Relaxed structures from a DFT study of interstitial Ni in MgO (Fm-3m); neutral

They can include metastable forms, forms that only their symmetry keeps from distorting, and reference structures, such as a clean host or a free molecule. Many lattices were held, and may come from another functional.

A supercell with the defect (32 Mg, 1 Ni and 32 O atoms), relaxed in r2SCAN:
65
Lattice="0 8.3859 0 -8.3859 0 0 0 0 8.3859" pbc="T T T"
O -4.09 2.134 0.013
O -2.114 4.211 0.002
O -6.252 4.296 0.013
O -0.037 6.187 0.013
O -4.175 6.272 0.002
O -2.199 8.349 0.013
Mg -5.928 2.458 0.164
Mg -0.361 8.024 0.165
Mg -6.308 0.019 2.044
Mg -8.367 2.078 2.044
O -4.199 0.011 2.114
O -2.09 2.086 2.114
O -8.375 4.187 2.114
O -4.182 4.204 2.096
Mg -2.085 4.182 2.107
O -6.3 6.296 2.114
Mg -4.204 6.301 2.108
O -2.107 6.279 2.096
Mg -4.137 2.102 2.164
O -6.211 2.174 2.156
Mg -6.284 4.249 2.164
Mg -0.004 6.234 2.164
O -0.078 8.308 2.156
Mg -2.152 8.381 2.164
O -6.297 0.008 4.178
Mg -4.207 0.004 4.194
O -8.378 2.089 4.178
Mg -6.275 2.11 4.197
O -4.167 2.106 4.198
Mg -2.081 2.094 4.193
Mg -8.382 4.178 4.193
O -6.28 4.218 4.198
Mg -4.184 4.201 4.2
O -2.094 4.191 4.191
Mg -6.292 6.305 4.194
O -4.195 6.292 4.191
Mg -2.104 6.282 4.2
O -0.009 6.264 4.198
O -2.121 8.377 4.198
Mg -0.013 8.373 4.196
O -6.226 2.16 6.242
O -0.063 8.323 6.241
O -4.183 0.003 6.267
Mg -4.175 2.102 6.26
O -2.106 2.094 6.266
Mg -0.02 2.117 6.256
O -8.383 4.203 6.266
Mg -6.284 4.211 6.26
O -4.179 4.207 6.294
Mg -2.09 4.187 6.277
O -6.292 6.28 6.266
Mg -4.199 6.296 6.277
O -2.11 6.276 6.294
Mg -0.005 6.272 6.26
Mg -6.27 8.366 6.257
Mg -2.114 8.381 6.26
Ni -7.338 1.049 8.14
Mg -2.124 2.114 8.379
O -0.21 2.307 8.358
Mg -0.017 4.221 8.379
Mg -4.113 4.273 8.38
Mg -2.177 6.21 8.38
Mg -6.272 6.262 8.38
O -6.08 8.176 8.359
Mg -4.165 8.369 8.379

A supercell with the defect (108 Mg, 1 Ni and 108 O atoms), relaxed in r2SCAN:
217
Lattice="0 12.5789 0 -12.5789 0 0 0 0 12.5789" pbc="T T T"
O -8.246 2.147 0.01
Mg -6.247 2.113 0.001
O -4.207 2.102 0
O -6.252 4.224 0.001
Mg -4.192 4.214 0
O -2.139 4.235 -0.001
O -10.431 4.332 0.01
Mg -10.465 6.331 0.001
O -8.355 6.327 0.001
Mg -6.264 6.314 0
O -4.2 6.297 0.001
Mg -2.117 6.289 0
O -0.005 6.303 0
O -2.128 8.348 0.001
Mg -0.017 8.344 0.001
O -10.477 8.372 0
Mg -8.365 8.387 0
O -6.282 8.379 0
Mg -4.218 8.361 0
O -0.051 10.343 0.01
O -8.344 10.44 -0.001
Mg -6.29 10.462 0
O -4.23 10.451 0.001
O -2.236 12.528 0.01
O -6.275 12.574 0
Mg -4.235 12.562 0
Mg -10.097 2.482 0.107
Mg -0.385 12.193 0.107
Mg -10.493 0.01 2.038
Mg -12.569 2.086 2.038
O -8.363 0.011 2.104
O -6.265 2.106 2.115
Mg -4.197 2.101 2.113
O -2.119 2.086 2.104
O -10.392 2.187 2.142
O -12.568 4.216 2.105
O -8.358 4.221 2.096
Mg -6.268 4.208 2.113
O -4.19 4.198 2.106
Mg -2.094 4.191 2.096
O -10.474 6.314 2.115
Mg -8.371 6.311 2.113
O -6.281 6.298 2.106
Mg -4.192 6.289 2.108
O -2.101 6.287 2.106
Mg -0.004 6.293 2.113
Mg -10.478 8.382 2.113
O -8.382 8.389 2.106
Mg -6.291 8.388 2.108
O -4.201 8.378 2.106
Mg -2.111 8.364 2.113
O -0.009 8.362 2.115
O -10.493 10.46 2.105
Mg -8.388 10.485 2.096
O -6.292 10.478 2.106
Mg -4.214 10.468 2.113
O -2.124 10.455 2.096
O -0.09 12.489 2.142
Mg -6.286 12.575 2.113
O -4.217 12.57 2.115
Mg -8.32 2.105 2.153
Mg -10.474 4.259 2.153
Mg -0.008 10.416 2.153
Mg -2.163 12.57 2.152
O -10.488 0.006 4.173
Mg -8.391 0.001 4.192
O -6.292 0 4.204
O -12.573 2.091 4.173
Mg -10.473 2.105 4.194
O -8.364 2.106 4.214
Mg -6.275 2.101 4.212
O -4.19 2.097 4.204
Mg -2.091 2.096 4.192
O -10.473 4.214 4.214
Mg -8.374 4.205 4.206
O -6.281 4.2 4.201
Mg -4.186 4.194 4.2
O -2.093 4.19 4.195
Mg 0.001 4.187 4.192
Mg -10.479 6.304 4.212
O -8.379 6.298 4.201
Mg -6.285 6.295 4.201
O -4.192 6.288 4.2
Mg -2.097 6.283 4.2
O 0 6.287 4.204
O -10.482 8.389 4.204
Mg -8.385 8.393 4.2
O -6.291 8.388 4.2
Mg -4.198 8.382 4.201
O -2.103 8.378 4.201
Mg -0.003 8.372 4.212
Mg -10.483 10.488 4.192
O -8.389 10.486 4.195
Mg -6.296 10.482 4.2
O -4.201 10.476 4.201
Mg -2.108 10.471 4.206
O -0.009 10.461 4.214
Mg -4.207 12.576 4.212
O -2.118 12.57 4.214
Mg -0.009 12.57 4.194
Mg -10.486 0.004 6.288
O -8.391 0.002 6.288
Mg -6.294 0 6.29
Mg -12.575 2.093 6.288
O -10.48 2.099 6.289
Mg -8.379 2.101 6.291
O -6.282 2.1 6.291
Mg -4.188 2.097 6.29
O -2.091 2.095 6.288
O -12.577 4.188 6.288
Mg -10.478 4.2 6.291
O -8.378 4.201 6.291
Mg -6.283 4.197 6.291
O -4.188 4.194 6.289
Mg -2.093 4.189 6.289
O -10.479 6.297 6.291
Mg -8.382 6.296 6.291
O -6.286 6.293 6.29
Mg -4.191 6.288 6.29
O -2.097 6.285 6.289
Mg 0 6.285 6.29
Mg -10.482 8.391 6.29
O -8.385 8.391 6.289
Mg -6.291 8.388 6.29
O -4.196 8.383 6.29
Mg -2.101 8.38 6.291
O -0.003 8.378 6.29
O -10.484 10.488 6.288
Mg -8.39 10.486 6.289
O -6.294 10.482 6.289
Mg -4.199 10.478 6.291
O -2.104 10.475 6.291
Mg -0.005 10.476 6.291
O -4.2 12.576 6.29
Mg -2.103 12.574 6.291
O -0.002 12.577 6.289
O -10.484 0.002 8.393
Mg -8.382 0.002 8.38
O -6.288 -0.001 8.375
O -12.577 2.095 8.393
Mg -10.471 2.107 8.387
O -8.367 2.105 8.37
Mg -6.28 2.1 8.373
O -4.194 2.097 8.375
Mg -2.1 2.094 8.38
Mg -12.576 4.197 8.38
O -10.474 4.211 8.37
Mg -8.376 4.202 8.379
O -6.282 4.199 8.38
Mg -4.188 4.194 8.379
O -2.095 4.191 8.381
Mg -10.479 6.298 8.373
O -8.379 6.296 8.38
Mg -6.285 6.294 8.379
O -4.192 6.289 8.379
Mg -2.098 6.284 8.379
O -0.001 6.29 8.375
O -10.482 8.385 8.375
Mg -8.385 8.391 8.379
O -6.29 8.387 8.379
Mg -4.197 8.382 8.379
O -2.103 8.379 8.379
Mg -0.004 8.377 8.373
Mg -10.485 10.479 8.38
O -8.387 10.484 8.381
Mg -6.295 10.481 8.379
O -4.2 10.476 8.379
Mg -2.106 10.473 8.379
O -0.008 10.464 8.37
Mg -4.202 12.575 8.373
O -2.115 12.571 8.37
Mg -0.011 12.568 8.387
O -10.404 2.175 10.448
O -0.078 12.5 10.449
O -8.355 0.006 10.465
Mg -8.347 2.107 10.454
O -6.272 2.105 10.47
Mg -4.198 2.098 10.465
O -2.127 2.091 10.465
Mg -0.021 2.117 10.477
O -12.573 4.224 10.465
Mg -10.472 4.231 10.454
O -8.358 4.221 10.488
Mg -6.27 4.205 10.467
O -4.193 4.198 10.473
Mg -2.1 4.197 10.48
O -10.474 6.307 10.47
Mg -8.374 6.309 10.467
O -6.281 6.297 10.475
Mg -4.193 6.289 10.472
O -2.102 6.289 10.473
Mg -0.002 6.295 10.465
Mg -10.48 8.38 10.465
O -8.381 8.386 10.473
Mg -6.289 8.386 10.472
O -4.201 8.378 10.475
Mg -2.108 8.366 10.467
O -0.008 8.368 10.47
Mg -0.01 10.444 10.454
O -10.488 10.452 10.464
Mg -8.382 10.479 10.48
O -6.29 10.477 10.473
Mg -4.212 10.47 10.467
O -2.124 10.454 10.488
Mg -10.462 12.558 10.477
Mg -6.284 12.577 10.465
O -4.21 12.57 10.47
Mg -2.135 12.568 10.454
Ni -11.531 1.049 12.416
Mg -2.169 2.115 12.574
O -0.223 2.319 12.554
Mg -8.27 4.309 12.576
Mg -0.019 4.265 12.574
Mg -10.464 10.41 12.574
Mg -2.212 10.367 12.576
O -10.26 12.356 12.555
Mg -8.314 12.56 12.574

A supercell with the defect (32 Mg, 1 Ni and 32 O atoms), relaxed in HSE06 with r2SCAN's correction to the forces for the k-mesh:
65
Lattice="0 8.3936 0 -8.3936 0 0 0 0 8.3936" pbc="T T T"
O -4.091 2.137 0.01
O -2.116 4.215 0.002
O -6.257 4.303 0.01
O -0.038 6.19 0.01
O -4.179 6.278 0.002
O -2.204 8.356 0.01
Mg -5.927 2.466 0.145
Mg -0.367 8.026 0.145
Mg -6.311 0.016 2.053
O -4.202 0.01 2.117
Mg -8.378 2.083 2.053
O -2.093 2.088 2.117
O -8.383 4.192 2.117
O -4.186 4.208 2.097
Mg -2.087 4.186 2.11
O -6.305 6.301 2.117
Mg -4.207 6.306 2.11
O -2.109 6.285 2.097
Mg -4.141 2.104 2.164
O -6.218 2.176 2.152
Mg -6.29 4.252 2.164
Mg -0.005 6.24 2.164
O -0.077 8.317 2.152
Mg -2.153 8.389 2.164
O -6.304 0.009 4.184
Mg -4.213 0.003 4.198
O -8.384 2.09 4.184
Mg -6.28 2.113 4.199
O -4.17 2.108 4.2
Mg -2.082 2.096 4.198
Mg -8.39 4.181 4.198
O -6.285 4.223 4.2
Mg -4.188 4.205 4.203
O -2.096 4.195 4.195
Mg -6.298 6.311 4.198
O -4.199 6.298 4.195
Mg -2.106 6.287 4.203
O -0.009 6.269 4.2
O -2.124 8.384 4.2
Mg -0.014 8.379 4.198
O -6.229 2.164 6.246
O -0.066 8.328 6.246
O -4.189 0.004 6.272
Mg -4.177 2.104 6.262
O -2.106 2.095 6.272
Mg -0.012 2.111 6.27
O -8.389 4.205 6.272
Mg -6.29 4.217 6.262
O -4.183 4.211 6.299
Mg -2.09 4.189 6.283
O -6.299 6.288 6.272
Mg -4.204 6.303 6.283
O -2.112 6.282 6.299
Mg -0.005 6.275 6.262
Mg -6.283 8.382 6.27
Mg -2.118 8.389 6.262
Ni -7.344 1.05 8.193
Mg -2.124 2.116 8.388
O -0.207 2.305 8.372
Mg -0.017 4.223 8.388
Mg -4.115 4.279 8.388
Mg -2.18 6.214 8.388
Mg -6.278 6.27 8.388
O -6.089 8.188 8.372
Mg -4.171 8.377 8.388

A supercell with the defect (32 Mg, 1 Ni and 32 O atoms), relaxed in PBEsol with r2SCAN's correction to the forces for the k-mesh:
65
Lattice="0 8.4158 0 -8.4158 0 0 0 0 8.4158" pbc="T T T"
O -4.1 2.142 0.012
O -2.118 4.223 0.003
O -6.274 4.316 0.012
O -0.038 6.204 0.012
O -4.193 6.298 0.003
O -2.212 8.378 0.012
Mg -5.945 2.471 0.159
Mg -0.366 8.049 0.161
Mg -6.332 0.02 2.054
O -4.215 0.012 2.122
Mg -8.396 2.084 2.053
O -2.096 2.093 2.122
O -8.404 4.2 2.122
O -4.197 4.219 2.103
Mg -2.092 4.196 2.115
O -6.323 6.32 2.122
Mg -4.22 6.324 2.115
O -2.114 6.302 2.103
Mg -4.15 2.109 2.171
O -6.236 2.18 2.161
Mg -6.307 4.266 2.171
Mg -0.005 6.254 2.171
O -0.076 8.34 2.162
Mg -2.161 8.411 2.171
O -6.32 0.009 4.193
Mg -4.223 0.004 4.209
O -8.407 2.095 4.193
Mg -6.297 2.119 4.211
O -4.181 2.114 4.212
Mg -2.088 2.101 4.209
Mg -8.412 4.192 4.209
O -6.302 4.235 4.212
Mg -4.199 4.216 4.215
O -2.101 4.206 4.207
Mg -6.315 6.328 4.209
O -4.21 6.314 4.207
Mg -2.112 6.304 4.215
O -0.009 6.286 4.213
O -2.13 8.406 4.213
Mg -0.014 8.402 4.211
O -4.2 0.004 6.29
Mg -4.189 2.109 6.282
O -2.112 2.1 6.29
Mg -0.017 2.121 6.277
O -6.246 2.17 6.263
O -8.412 4.216 6.29
Mg -6.306 4.227 6.282
O -4.193 4.222 6.318
Mg -2.096 4.2 6.301
O -6.316 6.304 6.29
Mg -4.215 6.32 6.301
O -2.118 6.298 6.318
Mg -0.005 6.293 6.282
Mg -6.295 8.399 6.277
Mg -2.122 8.411 6.283
O -0.065 8.35 6.264
Ni -7.364 1.052 8.166
Mg -2.128 2.118 8.41
O -0.204 2.308 8.393
Mg -0.013 4.232 8.41
Mg -4.126 4.29 8.411
Mg -2.186 6.23 8.411
Mg -6.298 6.288 8.41
O -6.108 8.212 8.393
Mg -4.184 8.403 8.41
